Relaxed structures: MgTiTa

The amount of Al in MgTiTa was varied, by putting it in place of one Mg atom in cells of 54, 24 and 12 atoms. In each cell the atoms and the lattice relaxed.

MgTiTa (P4/nmm), relaxed in r2SCAN (our DFT code):
{"group": "P4/nmm", "origin": 2, "cell": {"a": 3.285, "c": 10.685}, "sites": [["Mg", "2c", 0.25, 0.25, 0.9069], ["Ta", "2c", 0.25, 0.25, 0.5757], ["Ti", "2c", 0.25, 0.25, 0.2798]]}

MgTiTa (P4/nmm), relaxed in PBEsol (our DFT code):
{"group": "P4/nmm", "origin": 2, "cell": {"a": 3.262, "c": 10.62}, "sites": [["Mg", "2c", 0.25, 0.25, 0.9053], ["Ta", "2c", 0.25, 0.25, 0.5753], ["Ti", "2c", 0.25, 0.25, 0.2808]]}

MgTiTa (P4/nmm), relaxed in LDA (GPAW):
{"group": "P4/nmm", "origin": 2, "cell": {"a": 3.23, "c": 10.434}, "sites": [["Mg", "2c", 0.25, 0.25, 0.9058], ["Ta", "2c", 0.25, 0.25, 0.576], ["Ti", "2c", 0.25, 0.25, 0.2794]]}

MgTiTa (P4/nmm), relaxed in vdW-DF3-opt1 (Quantum ESPRESSO):
{"group": "P4/nmm", "origin": 2, "cell": {"a": 3.265, "c": 10.568}, "sites": [["Mg", "2c", 0.25, 0.25, 0.9058], ["Ta", "2c", 0.25, 0.25, 0.5758], ["Ti", "2c", 0.25, 0.25, 0.2799]]}

MgTiTa (P4/nmm), relaxed in r2SCAN+SOC (our DFT code):
{"group": "P4/nmm", "origin": 2, "cell": {"a": 3.279, "c": 10.708}, "sites": [["Mg", "2c", 0.25, 0.25, 0.907], ["Ta", "2c", 0.25, 0.25, 0.5759], ["Ti", "2c", 0.25, 0.25, 0.2797]]}

MgTiTa (P4/nmm), relaxed in HSE06 (our DFT code):
{"group": "P4/nmm", "origin": 2, "cell": {"a": 3.289, "c": 10.699}, "sites": [["Mg", "2c", 0.25, 0.25, 0.9061], ["Ta", "2c", 0.25, 0.25, 0.5758], ["Ti", "2c", 0.25, 0.25, 0.2818]]}

Al substituting for Mg in MgTiTa (P4/nmm), 5.56% Al, relaxed in r2SCAN (our DFT code):
{"group": "P4mm", "cell": {"a": 9.863, "c": 10.58}, "sites": [["Al", "1b", 0.5, 0.5, 0.1138], ["Mg", "1a", 0, 0, 0.9012], ["Mg", "4d", 0.1649, 0.1649, 0.0893], ["Mg", "4d", 0.3387, 0.3387, 0.9152], ["Mg", "4e", 0, 0.3359, 0.9065], ["Mg", "4f", 0.1663, 0.5, 0.0948], ["Ta", "1a", 0, 0, 0.5806], ["Ta", "1b", 0.5, 0.5, 0.4155], ["Ta", "4d", 0.1658, 0.1658, 0.4257], ["Ta", "4d", 0.3345, 0.3345, 0.5713], ["Ta", "4e", 0, 0.3341, 0.5772], ["Ta", "4f", 0.1655, 0.5, 0.4219], ["Ti", "1a", 0, 0, 0.2802], ["Ti", "1b", 0.5, 0.5, 0.7174], ["Ti", "4d", 0.1703, 0.1703, 0.7219], ["Ti", "4d", 0.3313, 0.3313, 0.2751], ["Ti", "4e", 0, 0.3313, 0.2784], ["Ti", "4f", 0.1709, 0.5, 0.7204]]}

Al substituting for Mg in MgTiTa (P4/nmm), 5.56% Al, relaxed in PBEsol (our DFT code):
{"group": "P4mm", "cell": {"a": 9.777, "c": 10.557}, "sites": [["Al", "1b", 0.5, 0.5, 0.1181], ["Mg", "1a", 0, 0, 0.8973], ["Mg", "4d", 0.1645, 0.1645, 0.0896], ["Mg", "4d", 0.3389, 0.3389, 0.9149], ["Mg", "4e", 0, 0.3363, 0.904], ["Mg", "4f", 0.1659, 0.5, 0.0969], ["Ta", "1a", 0, 0, 0.5823], ["Ta", "1b", 0.5, 0.5, 0.414], ["Ta", "4d", 0.1655, 0.1655, 0.4266], ["Ta", "4d", 0.3349, 0.3349, 0.5705], ["Ta", "4e", 0, 0.3345, 0.5779], ["Ta", "4f", 0.165, 0.5, 0.4214], ["Ti", "1a", 0, 0, 0.2815], ["Ti", "1b", 0.5, 0.5, 0.7164], ["Ti", "4d", 0.1716, 0.1716, 0.7213], ["Ti", "4d", 0.3301, 0.3301, 0.2756], ["Ti", "4e", 0, 0.33, 0.2794], ["Ti", "4f", 0.1726, 0.5, 0.7197]]}

Al substituting for Mg in MgTiTa (P4/nmm), 5.56% Al, relaxed in vdW-DF3-opt1 (Quantum ESPRESSO):
{"group": "P4mm", "cell": {"a": 9.779, "c": 10.529}, "sites": [["Al", "1b", 0.5, 0.5, 0.1166], ["Mg", "1a", 0, 0, 0.898], ["Mg", "4d", 0.1646, 0.1646, 0.0891], ["Mg", "4d", 0.3389, 0.3389, 0.9151], ["Mg", "4e", 0, 0.3363, 0.9045], ["Mg", "4f", 0.1657, 0.5, 0.0963], ["Ta", "1a", 0, 0, 0.583], ["Ta", "1b", 0.5, 0.5, 0.4138], ["Ta", "4d", 0.1655, 0.1655, 0.4262], ["Ta", "4d", 0.3348, 0.3348, 0.571], ["Ta", "4e", 0, 0.3345, 0.5784], ["Ta", "4f", 0.1651, 0.5, 0.4209], ["Ti", "1a", 0, 0, 0.2805], ["Ti", "1b", 0.5, 0.5, 0.7173], ["Ti", "4d", 0.1716, 0.1716, 0.7223], ["Ti", "4d", 0.3301, 0.3301, 0.2749], ["Ti", "4e", 0, 0.3298, 0.2785], ["Ti", "4f", 0.1725, 0.5, 0.7206]]}

Al substituting for Mg in MgTiTa (P4/nmm), 5.56% Al, relaxed in r2SCAN+SOC (our DFT code):
{"group": "P4mm", "cell": {"a": 9.852, "c": 10.591}, "sites": [["Al", "1b", 0.5, 0.5, 0.114], ["Mg", "1a", 0, 0, 0.9009], ["Mg", "4d", 0.1648, 0.1648, 0.089], ["Mg", "4d", 0.3387, 0.3387, 0.9155], ["Mg", "4e", 0, 0.3359, 0.9065], ["Mg", "4f", 0.1662, 0.5, 0.0948], ["Ta", "1a", 0, 0, 0.581], ["Ta", "1b", 0.5, 0.5, 0.4151], ["Ta", "4d", 0.1658, 0.1658, 0.4258], ["Ta", "4d", 0.3346, 0.3346, 0.5713], ["Ta", "4e", 0, 0.3342, 0.5773], ["Ta", "4f", 0.1654, 0.5, 0.4217], ["Ti", "1a", 0, 0, 0.28], ["Ti", "1b", 0.5, 0.5, 0.7177], ["Ti", "4d", 0.1705, 0.1705, 0.722], ["Ti", "4d", 0.3311, 0.3311, 0.2751], ["Ti", "4e", 0, 0.331, 0.2783], ["Ti", "4f", 0.171, 0.5, 0.7205]]}

Al substituting for Mg in MgTiTa (P4/nmm), 5.56% Al, relaxed in HSE06 (our DFT code):
{"group": "P4mm", "cell": {"a": 9.868, "c": 10.581}, "sites": [["Al", "1b", 0.5, 0.5, 0.1152], ["Mg", "1a", 0, 0, 0.9], ["Mg", "4d", 0.1644, 0.1644, 0.0884], ["Mg", "4d", 0.3387, 0.3387, 0.9164], ["Mg", "4e", 0, 0.3361, 0.9062], ["Mg", "4f", 0.1657, 0.5, 0.0951], ["Ta", "1a", 0, 0, 0.582], ["Ta", "1b", 0.5, 0.5, 0.4136], ["Ta", "4d", 0.1655, 0.1655, 0.4263], ["Ta", "4d", 0.3348, 0.3348, 0.5706], ["Ta", "4e", 0, 0.3346, 0.578], ["Ta", "4f", 0.1651, 0.5, 0.4213], ["Ti", "1a", 0, 0, 0.2807], ["Ti", "1b", 0.5, 0.5, 0.7165], ["Ti", "4d", 0.1708, 0.1708, 0.7209], ["Ti", "4d", 0.3305, 0.3305, 0.276], ["Ti", "4e", 0, 0.3303, 0.2792], ["Ti", "4f", 0.1718, 0.5, 0.7195]]}

Al substituting for Mg in MgTiTa (P4/nmm), 12.5% Al, relaxed in r2SCAN (our DFT code):
{"group": "I4mm", "cell": {"a": 6.586, "c": 20.885}, "sites": [["Al", "2a", 0, 0, 0.0557], ["Mg", "2a", 0, 0, 0.5433], ["Mg", "4b", 0, 0.5, 0.0468], ["Mg", "8c", 0.2414, 0.2414, 0.9565], ["Ta", "2a", 0, 0, 0.2086], ["Ta", "2a", 0, 0, 0.7122], ["Ta", "4b", 0, 0.5, 0.2107], ["Ta", "8c", 0.2487, 0.2487, 0.2873], ["Ti", "2a", 0, 0, 0.3624], ["Ti", "2a", 0, 0, 0.8589], ["Ti", "4b", 0, 0.5, 0.3606], ["Ti", "8c", 0.2478, 0.2478, 0.6369]]}

Al substituting for Mg in MgTiTa (P4/nmm), 12.5% Al, relaxed in PBEsol (our DFT code):
{"group": "I4mm", "cell": {"a": 6.527, "c": 20.855}, "sites": [["Al", "2a", 0, 0, 0.0574], ["Mg", "2a", 0, 0, 0.5435], ["Mg", "4b", 0, 0.5, 0.0475], ["Mg", "8c", 0.2416, 0.2416, 0.9555], ["Ta", "2a", 0, 0, 0.2084], ["Ta", "2a", 0, 0, 0.7125], ["Ta", "4b", 0, 0.5, 0.2108], ["Ta", "8c", 0.2485, 0.2485, 0.2873], ["Ti", "2a", 0, 0, 0.3619], ["Ti", "2a", 0, 0, 0.8586], ["Ti", "4b", 0, 0.5, 0.3602], ["Ti", "8c", 0.2467, 0.2467, 0.6373]]}

Al substituting for Mg in MgTiTa (P4/nmm), 12.5% Al, relaxed in vdW-DF3-opt1 (Quantum ESPRESSO):
{"group": "I4mm", "cell": {"a": 6.526, "c": 20.816}, "sites": [["Al", "2a", 0, 0, 0.0569], ["Mg", "2a", 0, 0, 0.5432], ["Mg", "4b", 0, 0.5, 0.0472], ["Mg", "8c", 0.2416, 0.2416, 0.9556], ["Ta", "2a", 0, 0, 0.2083], ["Ta", "2a", 0, 0, 0.7125], ["Ta", "4b", 0, 0.5, 0.2106], ["Ta", "8c", 0.2484, 0.2484, 0.2876], ["Ti", "2a", 0, 0, 0.3624], ["Ti", "2a", 0, 0, 0.8589], ["Ti", "4b", 0, 0.5, 0.3607], ["Ti", "8c", 0.2464, 0.2464, 0.637]]}

Al substituting for Mg in MgTiTa (P4/nmm), 12.5% Al, relaxed in r2SCAN+SOC (our DFT code):
{"group": "I4mm", "cell": {"a": 6.578, "c": 20.919}, "sites": [["Al", "2a", 0, 0, 0.0557], ["Mg", "2a", 0, 0, 0.5433], ["Mg", "4b", 0, 0.5, 0.0469], ["Mg", "8c", 0.2414, 0.2414, 0.9564], ["Ta", "2a", 0, 0, 0.2085], ["Ta", "2a", 0, 0, 0.7122], ["Ta", "4b", 0, 0.5, 0.2106], ["Ta", "8c", 0.2486, 0.2486, 0.2873], ["Ti", "2a", 0, 0, 0.3625], ["Ti", "2a", 0, 0, 0.8589], ["Ti", "4b", 0, 0.5, 0.3606], ["Ti", "8c", 0.2478, 0.2478, 0.6369]]}

Al substituting for Mg in MgTiTa (P4/nmm), 12.5% Al, relaxed in HSE06 (our DFT code):
{"group": "I4mm", "cell": {"a": 6.599, "c": 20.849}, "sites": [["Al", "2a", 0, 0, 0.0557], ["Mg", "2a", 0, 0, 0.5435], ["Mg", "4b", 0, 0.5, 0.047], ["Mg", "8c", 0.2413, 0.2413, 0.9565], ["Ta", "2a", 0, 0, 0.2081], ["Ta", "2a", 0, 0, 0.7125], ["Ta", "4b", 0, 0.5, 0.2106], ["Ta", "8c", 0.2487, 0.2487, 0.2874], ["Ti", "2a", 0, 0, 0.3617], ["Ti", "2a", 0, 0, 0.8582], ["Ti", "4b", 0, 0.5, 0.3599], ["Ti", "8c", 0.2478, 0.2478, 0.6375]]}

Al substituting for Mg in MgTiTa (P4/nmm), 25% Al, relaxed in r2SCAN (our DFT code):
12
Lattice="-3.2841 3.2841 0 -3.2841 -3.2841 0 3.2841 0 10.3697" pbc="T T T"
Mg -1.642 0 0.974
Al -4.926 0 1.11
Ti -3.284 -1.642 2.796
Ti -3.284 1.642 2.796
Ta -4.926 0 4.336
Ta -1.642 0 4.342
Ta 0 -1.642 5.946
Ta 0 1.642 5.946
Ti -1.642 0 7.477
Ti 1.642 0 7.482
Mg 0 -1.642 9.506
Mg 0 1.642 9.506

Al substituting for Mg in MgTiTa (P4/nmm), 25% Al, relaxed in PBEsol (our DFT code):
12
Lattice="-3.2544 3.2544 0 -3.2544 -3.2544 0 3.2544 0 10.3611" pbc="T T T"
Mg -1.627 0 0.985
Al -4.882 0 1.126
Ti -3.254 -1.627 2.803
Ti -3.254 1.627 2.803
Ta -4.882 0 4.334
Ta -1.627 0 4.34
Ta 0 -1.627 5.942
Ta 0 1.627 5.942
Ti -1.627 0 7.464
Ti 1.627 0 7.469
Mg 0 -1.627 9.48
Mg 0 1.627 9.48

Al substituting for Mg in MgTiTa (P4/nmm), 25% Al, relaxed in LDA (GPAW):
12
Lattice="-3.2197 3.2197 0 -3.2197 -3.2197 0 3.2197 0 10.2194" pbc="T T T"
Mg -1.61 0 0.963
Al -4.83 0 1.095
Ti -3.22 -1.61 2.754
Ti -3.22 1.61 2.754
Ta -4.83 0 4.274
Ta -1.61 0 4.279
Ta 0 -1.61 5.868
Ta 0 1.61 5.868
Ti -1.61 0 7.381
Ti 1.61 0 7.38
Mg 0 -1.61 9.35
Mg 0 1.61 9.35

Al substituting for Mg in MgTiTa (P4/nmm), 25% Al, relaxed in vdW-DF3-opt1 (Quantum ESPRESSO):
12
Lattice="-3.2539 3.2539 0 -3.2539 -3.2539 0 3.2539 0 10.3497" pbc="T T T"
Mg -1.627 0 0.977
Al -4.881 0 1.114
Ti -3.254 -1.627 2.795
Ti -3.254 1.627 2.795
Ta -4.881 0 4.331
Ta -1.627 0 4.332
Ta 0 -1.627 5.942
Ta 0 1.627 5.942
Ti -1.627 0 7.466
Ti 1.627 0 7.469
Mg 0 -1.627 9.469
Mg 0 1.627 9.469

Al substituting for Mg in MgTiTa (P4/nmm), 25% Al, relaxed in r2SCAN+SOC (our DFT code):
12
Lattice="-3.2807 3.2807 0 -3.2807 -3.2807 0 3.2807 0 10.3809" pbc="T T T"
Mg -1.64 0 0.975
Al -4.921 0 1.112
Ti -3.281 -1.64 2.801
Ti -3.281 1.64 2.801
Ta -4.921 0 4.339
Ta -1.64 0 4.345
Ta 0 -1.64 5.954
Ta 0 1.64 5.954
Ti -1.64 0 7.484
Ti 1.64 0 7.49
Mg 0 -1.64 9.516
Mg 0 1.64 9.516

Al substituting for Mg in MgTiTa (P4/nmm), 25% Al, relaxed in HSE06 (our DFT code):
12
Lattice="-3.2933 3.2933 0 -3.2933 -3.2933 0 3.2933 0 10.3355" pbc="T T T"
Mg -1.647 0 0.974
Al -4.94 0 1.119
Ti -3.293 -1.647 2.799
Ti -3.293 1.647 2.799
Ta -4.94 0 4.316
Ta -1.647 0 4.327
Ta 0 -1.647 5.926
Ta 0 1.647 5.926
Ti -1.647 0 7.428
Ti 1.647 0 7.445
Mg 0 -1.647 9.477
Mg 0 1.647 9.477
